Relaxed structures: MgZnSe2

Films of MgZnSe2 were cut with (010), (100) or (110) faces. Each has the bulk's composition, and bare surfaces. Indices refer to the conventional cell of the ordered crystal (Pna21). On the hexagonal axes of the simpler crystal in which Mg and Zn aren't told apart, (010) is of the type {11-20}, (100) is of the type {10-10} and (110) is of the type {21-30}. The in-plane lattice was held at the bulk's, and all atoms relaxed.

MgZnSe2 (Pna21), relaxed in PBEsol:
{"group": "Pna2_1", "cell": {"a": 7.079, "b": 8.212, "c": 6.671}, "sites": [["Mg", "4a", 0.0871, 0.1232, 0.9995], ["Se", "4a", 0.0729, 0.6174, 0.368], ["Se", "4a", 0.0918, 0.1334, 0.3856], ["Zn", "4a", 0.08, 0.6258, 0.0016]]}

MgZnSe2 (Pna21), relaxed in r2SCAN+rVV10:
{"group": "Pna2_1", "cell": {"a": 7.08, "b": 8.203, "c": 6.678}, "sites": [["Mg", "4a", 0.0869, 0.1234, 0.9998], ["Se", "4a", 0.0741, 0.6182, 0.3688], ["Se", "4a", 0.0912, 0.1324, 0.3844], ["Zn", "4a", 0.0801, 0.6258, 0.0018]]}

The (010) surface of MgZnSe2 (Pna21), 8.2 Å film, relaxed in HSE06:
16
Lattice="6.7187 0 0 0 7.139 0 0 0 19.2965" pbc="T T F"
Se 4.15 3.006 6.346
Se 0.925 0.417 6.446
Mg 6.51 2.572 7.036
Zn 3.158 0.969 7.062
Mg 3.449 4.197 8.477
Zn 0.104 6.573 8.507
Se 4.308 6.632 8.622
Se 0.85 4.19 8.701
Se 0.85 0.62 10.596
Se 4.308 3.063 10.674
Mg 3.449 0.628 10.819
Zn 0.104 3.003 10.79
Zn 3.158 4.539 12.234
Mg 6.51 6.142 12.261
Se 0.925 3.987 12.85
Se 4.15 6.575 12.951

The (010) surface of MgZnSe2 (Pna21), 8.2 Å film, relaxed in PBEsol:
16
Lattice="6.6713 0 0 0 7.079 0 0 0 19.2965" pbc="T T F"
Se 4.108 2.982 6.339
Se 0.934 0.382 6.457
Zn 3.127 0.982 7.103
Mg 6.441 2.508 7.108
Mg 3.429 4.167 8.478
Zn 0.112 6.528 8.514
Se 4.297 6.595 8.622
Se 0.838 4.171 8.727
Se 0.838 0.632 10.57
Se 4.297 3.056 10.674
Mg 3.429 0.627 10.818
Zn 0.112 2.989 10.782
Zn 3.127 4.522 12.193
Mg 6.441 6.048 12.189
Se 0.934 3.921 12.839
Se 4.108 6.522 12.958

The (010) surface of MgZnSe2 (Pna21), 8.2 Å film, relaxed in r2SCAN:
16
Lattice="6.7018 0 0 0 7.109 0 0 0 19.2965" pbc="T T F"
Se 4.132 2.988 6.348
Se 0.933 0.402 6.463
Mg 6.492 2.556 7.042
Zn 3.149 0.969 7.082
Mg 3.437 4.182 8.478
Zn 0.104 6.551 8.517
Se 4.304 6.609 8.622
Se 0.843 4.178 8.704
Se 0.843 0.624 10.592
Se 4.304 3.055 10.674
Mg 3.437 0.628 10.818
Zn 0.104 2.996 10.779
Zn 3.149 4.524 12.214
Mg 6.492 6.11 12.255
Se 0.933 3.957 12.834
Se 4.132 6.542 12.948

The (010) surface of MgZnSe2 (Pna21), 8.2 Å film, relaxed in r2SCAN+rVV10:
16
Lattice="6.6782 0 0 0 7.0797 0 0 0 19.2965" pbc="T T F"
Se 4.113 2.984 6.344
Se 0.929 0.388 6.464
Mg 6.468 2.542 7.041
Zn 3.136 0.969 7.09
Mg 3.426 4.169 8.476
Zn 0.106 6.522 8.522
Se 4.291 6.588 8.63
Se 0.842 4.157 8.707
Se 0.842 0.617 10.589
Se 4.291 3.049 10.666
Mg 3.426 0.629 10.821
Zn 0.106 2.982 10.775
Zn 3.136 4.508 12.206
Mg 6.468 6.081 12.255
Se 0.929 3.928 12.833
Se 4.113 6.523 12.952

The (100) surface of MgZnSe2 (Pna21), 10.6 Å film, relaxed in HSE06:
24
Lattice="8.2647 0 0 0 6.7187 0 0 0 21.38" pbc="T T F"
Se 1.068 0.703 6.292
Se 5.107 0.843 6.378
Mg 1.053 3.044 7.037
Zn 5.142 3.045 7.152
Zn 3.078 0.14 7.544
Mg 7.23 0.102 7.598
Se 3.151 4.298 7.71
Se 7.178 4.199 7.806
Se 3.037 0.874 9.977
Se 7.285 0.955 10.076
Zn 7.228 3.437 10.199
Mg 3.113 3.46 10.168
Zn 1.037 0.078 11.181
Mg 5.152 0.101 11.212
Se 0.98 4.314 11.304
Se 5.228 4.233 11.403
Se 1.087 0.84 13.574
Se 5.114 0.939 13.67
Mg 1.035 3.462 13.782
Zn 5.186 3.499 13.836
Zn 3.122 6.404 14.228
Mg 7.212 6.403 14.343
Se 3.158 4.203 15.002
Se 7.196 4.062 15.088

The (100) surface of MgZnSe2 (Pna21), 10.6 Å film, relaxed in PBEsol:
24
Lattice="8.212 0 0 0 6.6713 0 0 0 21.38" pbc="T T F"
Se 1.065 0.665 6.296
Se 5.051 0.839 6.403
Mg 1.053 2.987 7.114
Zn 5.101 3.007 7.219
Zn 3.046 0.143 7.57
Mg 7.177 0.109 7.627
Se 3.143 4.29 7.726
Se 7.117 4.166 7.842
Se 2.996 0.872 9.962
Se 7.252 0.968 10.091
Zn 7.18 3.421 10.201
Mg 3.103 3.455 10.176
Zn 1.032 0.086 11.179
Mg 5.109 0.119 11.204
Se 0.96 4.304 11.289
Se 5.216 4.208 11.418
Se 1.096 0.83 13.538
Se 5.069 0.955 13.654
Mg 1.035 3.445 13.753
Zn 5.166 3.479 13.81
Zn 3.111 6.343 14.161
Mg 7.16 6.322 14.266
Se 3.161 4.175 14.977
Se 7.147 4 15.084

The (100) surface of MgZnSe2 (Pna21), 10.6 Å film, relaxed in r2SCAN:
24
Lattice="8.2338 0 0 0 6.7018 0 0 0 21.38" pbc="T T F"
Se 1.068 0.692 6.309
Se 5.08 0.848 6.406
Mg 1.052 3.039 7.035
Zn 5.121 3.034 7.184
Zn 3.063 0.141 7.565
Mg 7.202 0.099 7.618
Se 3.145 4.297 7.709
Se 7.147 4.186 7.817
Se 3.019 0.868 9.983
Se 7.262 0.957 10.088
Zn 7.202 3.425 10.197
Mg 3.102 3.451 10.162
Zn 1.032 0.074 11.183
Mg 5.132 0.1 11.218
Se 0.971 4.308 11.292
Se 5.214 4.219 11.397
Se 1.087 0.835 13.563
Se 5.089 0.946 13.671
Mg 1.032 3.449 13.762
Zn 5.171 3.492 13.815
Zn 3.113 6.385 14.196
Mg 7.182 6.39 14.345
Se 3.154 4.199 14.974
Se 7.166 4.043 15.071

The (100) surface of MgZnSe2 (Pna21), 10.6 Å film, relaxed in r2SCAN+rVV10:
24
Lattice="8.2029 0 0 0 6.6782 0 0 0 21.38" pbc="T T F"
Se 1.066 0.683 6.309
Se 5.059 0.843 6.409
Mg 1.049 3.027 7.041
Zn 5.103 3.021 7.201
Zn 3.051 0.141 7.576
Mg 7.175 0.1 7.622
Se 3.134 4.285 7.724
Se 7.122 4.174 7.831
Se 3.007 0.866 9.981
Se 7.236 0.954 10.084
Mg 3.09 3.441 10.168
Zn 7.176 3.413 10.201
Zn 1.027 0.074 11.179
Mg 5.113 0.102 11.212
Se 0.967 4.293 11.296
Se 5.196 4.205 11.399
Se 1.081 0.835 13.549
Se 5.069 0.946 13.656
Mg 1.028 3.439 13.758
Zn 5.152 3.48 13.804
Zn 3.1 6.36 14.179
Mg 7.154 6.366 14.339
Se 3.144 4.182 14.97
Se 7.137 4.022 15.071

The (110) surface of MgZnSe2 (Pna21), 10.7 Å film, relaxed in HSE06:
32
Lattice="6.7187 0 0 0 10.9211 0 0 0 23.3371" pbc="T T F"
Se 0.536 8.494 6.315
Mg 2.837 8.782 7.143
Se 0.793 2.414 7.513
Se 4.188 0.044 7.593
Mg 0.09 10.804 7.574
Zn 3.03 2.101 8.146
Zn 0.047 7.619 8.596
Se 4.273 7.424 8.791
Zn 0.047 3.459 9.6
Se 4.258 3.535 9.679
Se 1.141 9.626 9.65
Zn 3.676 9.637 9.705
Se 0.71 5.82 10.286
Mg 3.292 5.853 10.598
Se 0.989 2.068 11.515
Mg 3.56 1.965 11.577
Se 4.348 10.462 11.822
Mg 0.201 10.565 11.76
Mg 6.652 6.677 12.739
Se 4.069 6.711 13.051
Zn 0.317 2.893 13.632
Se 4.501 2.904 13.687
Se 0.898 8.995 13.658
Zn 3.406 9.071 13.737
Se 0.913 5.106 14.546
Zn 3.406 4.911 14.741
Zn 6.389 10.429 15.191
Se 0.829 1.565 15.745
Mg 3.449 1.726 15.763
Se 4.152 10.116 15.824
Mg 6.197 3.748 16.194
Se 3.896 4.036 17.022

The (110) surface of MgZnSe2 (Pna21), 10.7 Å film, relaxed in PBEsol:
32
Lattice="6.6713 0 0 0 10.842 0 0 0 23.3371" pbc="T T F"
Se 0.485 8.433 6.358
Mg 2.766 8.724 7.253
Se 0.786 2.418 7.526
Mg 0.092 10.734 7.643
Se 4.151 0.06 7.671
Zn 2.985 2.087 8.211
Zn 0.045 7.573 8.62
Se 4.262 7.369 8.849
Zn 0.044 3.438 9.593
Se 4.241 3.542 9.657
Se 1.168 9.527 9.697
Zn 3.691 9.567 9.751
Se 0.695 5.768 10.254
Mg 3.265 5.813 10.652
Mg 3.562 1.947 11.534
Se 0.992 2.067 11.469
Mg 0.226 10.492 11.803
Se 4.327 10.372 11.868
Mg 6.601 6.626 12.685
Se 4.031 6.671 13.083
Zn 0.355 2.872 13.586
Se 4.504 2.912 13.64
Se 0.906 8.898 13.68
Zn 3.379 9.001 13.744
Se 0.927 5.071 14.488
Zn 3.38 4.866 14.717
Zn 6.321 10.353 15.126
Se 0.816 1.538 15.666
Mg 3.428 1.705 15.694
Se 4.122 10.021 15.811
Mg 6.102 3.715 16.084
Se 3.821 4.006 16.979

The (110) surface of MgZnSe2 (Pna21), 10.7 Å film, relaxed in r2SCAN:
32
Lattice="6.7018 0 0 0 10.8781 0 0 0 23.3371" pbc="T T F"
Se 0.533 8.445 6.333
Mg 2.845 8.729 7.138
Se 0.796 2.409 7.541
Se 4.173 0.048 7.601
Mg 0.087 10.757 7.598
Zn 3.019 2.087 8.168
Zn 0.053 7.589 8.612
Se 4.273 7.388 8.801
Zn 0.048 3.442 9.617
Se 4.255 3.519 9.67
Se 1.133 9.582 9.676
Zn 3.65 9.591 9.697
Se 0.71 5.791 10.283
Mg 3.29 5.823 10.606
Se 0.976 2.074 11.531
Mg 3.543 1.95 11.561
Se 4.327 10.407 11.806
Mg 0.192 10.531 11.776
Mg 6.641 6.658 12.731
Se 4.061 6.69 13.054
Zn 0.299 2.89 13.64
Se 4.484 2.899 13.661
Se 0.904 8.962 13.667
Zn 3.399 9.038 13.72
Se 0.922 5.092 14.536
Zn 3.404 4.891 14.725
Zn 6.37 10.394 15.169
Se 0.822 1.555 15.736
Mg 3.438 1.724 15.739
Se 4.147 10.072 15.797
Mg 6.196 3.752 16.199
Se 3.884 4.036 17.004

The (110) surface of MgZnSe2 (Pna21), 10.7 Å film, relaxed in r2SCAN+rVV10:
32
Lattice="6.6782 0 0 0 10.8355 0 0 0 23.3371" pbc="T T F"
Se 0.527 8.402 6.35
Mg 2.842 8.68 7.141
Se 0.787 2.403 7.543
Se 4.159 0.042 7.617
Mg 0.091 10.712 7.612
Zn 3.003 2.076 8.178
Zn 0.055 7.553 8.626
Se 4.259 7.345 8.811
Zn 0.046 3.424 9.62
Se 4.239 3.507 9.668
Se 1.129 9.539 9.691
Zn 3.637 9.543 9.705
Se 0.707 5.762 10.289
Mg 3.279 5.794 10.622
Se 0.974 2.07 11.528
Mg 3.533 1.939 11.551
Se 4.313 10.362 11.81
Mg 0.194 10.493 11.786
Mg 6.618 6.638 12.715
Se 4.046 6.67 13.048
Zn 0.297 2.889 13.632
Se 4.468 2.893 13.646
Se 0.9 8.925 13.669
Zn 3.385 9.008 13.717
Se 0.919 5.087 14.526
Zn 3.394 4.879 14.711
Zn 6.342 10.356 15.159
Se 0.82 1.554 15.72
Mg 3.43 1.72 15.725
Se 4.126 10.029 15.795
Mg 6.181 3.752 16.196
Se 3.866 4.03 16.988
